Relaxed structures: La5Cd2Sn

Biaxial strain was applied to La5Cd2Sn in the (001) plane. Positive strain is tensile. The atoms and the rest of the lattice relaxed, so that the only stress is the imposed one.

La5Cd2Sn (I4/mcm), relaxed in HSE06:
{"group": "I4/mcm", "cell": {"a": 8.84, "c": 13.444}, "sites": [["Cd", "8h", 0.1277, 0.3723, 0.5], ["La", "4c", 0, 0, 0], ["La", "16l", 0.1648, 0.3352, 0.154], ["Sn", "4a", 0, 0, 0.25]]}

La5Cd2Sn (I4/mcm), relaxed in HSE12s:
{"group": "I4/mcm", "cell": {"a": 8.856, "c": 13.529}, "sites": [["Cd", "8h", 0.1279, 0.3721, 0.5], ["La", "4c", 0, 0, 0], ["La", "16l", 0.1646, 0.3354, 0.1539], ["Sn", "4a", 0, 0, 0.25]]}

La5Cd2Sn (I4/mcm), -1.2% biaxial strain in the (001) plane, relaxed in r2SCAN:
{"group": "I4/mcm", "cell": {"a": 8.714, "c": 13.51}, "sites": [["Cd", "8h", 0.1268, 0.3732, 0.5], ["La", "4c", 0, 0, 0], ["La", "16l", 0.1659, 0.3341, 0.1564], ["Sn", "4a", 0, 0, 0.25]]}

La5Cd2Sn (I4/mcm), -1.2% biaxial strain in the (001) plane, relaxed in PBEsol:
{"group": "I4/mcm", "cell": {"a": 8.514, "c": 13.255}, "sites": [["Cd", "8h", 0.1264, 0.3736, 0.5], ["La", "4c", 0, 0, 0], ["La", "16l", 0.1664, 0.3336, 0.1608], ["Sn", "4a", 0, 0, 0.25]]}

La5Cd2Sn (I4/mcm), -1.2% biaxial strain in the (001) plane, relaxed in HSE06:
{"group": "I4/mcm", "cell": {"a": 8.734, "c": 13.64}, "sites": [["Cd", "8h", 0.127, 0.373, 0.5], ["La", "4c", 0, 0, 0], ["La", "16l", 0.1653, 0.3347, 0.1545], ["Sn", "4a", 0, 0, 0.25]]}

La5Cd2Sn (I4/mcm), -1.2% biaxial strain in the (001) plane, relaxed in HSE12s:
{"group": "I4/mcm", "cell": {"a": 8.748, "c": 13.734}, "sites": [["Cd", "8h", 0.127, 0.373, 0.5], ["La", "4c", 0, 0, 0], ["La", "16l", 0.1652, 0.3348, 0.1544], ["Sn", "4a", 0, 0, 0.25]]}

La5Cd2Sn (I4/mcm), -2.4% biaxial strain in the (001) plane, relaxed in r2SCAN:
{"group": "I4/mcm", "cell": {"a": 8.608, "c": 13.753}, "sites": [["Cd", "8h", 0.1262, 0.3738, 0.5], ["La", "4c", 0, 0, 0], ["La", "16l", 0.1662, 0.3338, 0.1566], ["Sn", "4a", 0, 0, 0.25]]}

La5Cd2Sn (I4/mcm), -2.4% biaxial strain in the (001) plane, relaxed in PBEsol:
{"group": "I4/mcm", "cell": {"a": 8.41, "c": 13.487}, "sites": [["Cd", "8h", 0.1259, 0.3741, 0.5], ["La", "4c", 0, 0, 0], ["La", "16l", 0.1666, 0.3334, 0.1608], ["Sn", "4a", 0, 0, 0.25]]}

La5Cd2Sn (I4/mcm), -2.4% biaxial strain in the (001) plane, relaxed in HSE06:
{"group": "I4/mcm", "cell": {"a": 8.628, "c": 13.921}, "sites": [["Cd", "8h", 0.1264, 0.3736, 0.5], ["La", "4c", 0, 0, 0], ["La", "16l", 0.1656, 0.3344, 0.1547], ["Sn", "4a", 0, 0, 0.25]]}

La5Cd2Sn (I4/mcm), -2.4% biaxial strain in the (001) plane, relaxed in HSE12s:
{"group": "I4/mcm", "cell": {"a": 8.642, "c": 14.021}, "sites": [["Cd", "8h", 0.1262, 0.3738, 0.5], ["La", "4c", 0, 0, 0], ["La", "16l", 0.1657, 0.3343, 0.1547], ["Sn", "4a", 0, 0, 0.25]]}

La5Cd2Sn (I4/mcm), -3.6% biaxial strain in the (001) plane, relaxed in r2SCAN (doubtful):
{"group": "I4/mcm", "cell": {"a": 8.502, "c": 14.214}, "sites": [["Cd", "8h", 0.1257, 0.3743, 0.5], ["La", "4c", 0, 0, 0], ["La", "16l", 0.1661, 0.3339, 0.1559], ["Sn", "4a", 0, 0, 0.25]]}

La5Cd2Sn (I4/mcm), -3.6% biaxial strain in the (001) plane, relaxed in PBEsol:
{"group": "I4/mcm", "cell": {"a": 8.307, "c": 13.895}, "sites": [["Cd", "8h", 0.1254, 0.3746, 0.5], ["La", "4c", 0, 0, 0], ["La", "16l", 0.1667, 0.3333, 0.1598], ["Sn", "4a", 0, 0, 0.25]]}

La5Cd2Sn (I4/mcm), -3.6% biaxial strain in the (001) plane, relaxed in HSE06:
{"group": "I4/mcm", "cell": {"a": 8.522, "c": 14.403}, "sites": [["Cd", "8h", 0.1255, 0.3745, 0.5], ["La", "4c", 0, 0, 0], ["La", "16l", 0.1659, 0.3341, 0.1546], ["Sn", "4a", 0, 0, 0.25]]}

La5Cd2Sn (I4/mcm), -3.6% biaxial strain in the (001) plane, relaxed in HSE12s:
{"group": "I4/mcm", "cell": {"a": 8.536, "c": 14.54}, "sites": [["Cd", "8h", 0.1252, 0.3748, 0.5], ["La", "4c", 0, 0, 0], ["La", "16l", 0.166, 0.334, 0.1547], ["Sn", "4a", 0, 0, 0.25]]}

La5Cd2Sn (I4/mcm), -3.6% biaxial strain in the (001) plane, other dimensions held, relaxed in r2SCAN:
{"group": "I4/mcm", "cell": {"a": 8.502, "c": 13.337}, "sites": [["Cd", "8h", 0.1266, 0.3734, 0.5], ["La", "4c", 0, 0, 0], ["La", "16l", 0.1661, 0.3339, 0.1598], ["Sn", "4a", 0, 0, 0.25]]}

La5Cd2Sn (I4/mcm), -3.6% biaxial strain in the (001) plane, other dimensions held, relaxed in PBEsol:
{"group": "I4/mcm", "cell": {"a": 8.307, "c": 13.073}, "sites": [["Cd", "8h", 0.1271, 0.3729, 0.5], ["La", "4c", 0, 0, 0], ["La", "16l", 0.1654, 0.3346, 0.163], ["Sn", "4a", 0, 0, 0.25]]}

La5Cd2Sn (I4/mcm), -3.6% biaxial strain in the (001) plane, other dimensions held, relaxed in HSE06:
{"group": "I4/mcm", "cell": {"a": 8.522, "c": 13.444}, "sites": [["Cd", "8h", 0.1263, 0.3737, 0.5], ["La", "4c", 0, 0, 0], ["La", "16l", 0.1665, 0.3335, 0.1579], ["Sn", "4a", 0, 0, 0.25]]}

La5Cd2Sn (I4/mcm), -3.6% biaxial strain in the (001) plane, other dimensions held, relaxed in HSE12s:
{"group": "I4/mcm", "cell": {"a": 8.536, "c": 13.532}, "sites": [["Cd", "8h", 0.1262, 0.3738, 0.5], ["La", "4c", 0, 0, 0], ["La", "16l", 0.1663, 0.3337, 0.1577], ["Sn", "4a", 0, 0, 0.25]]}
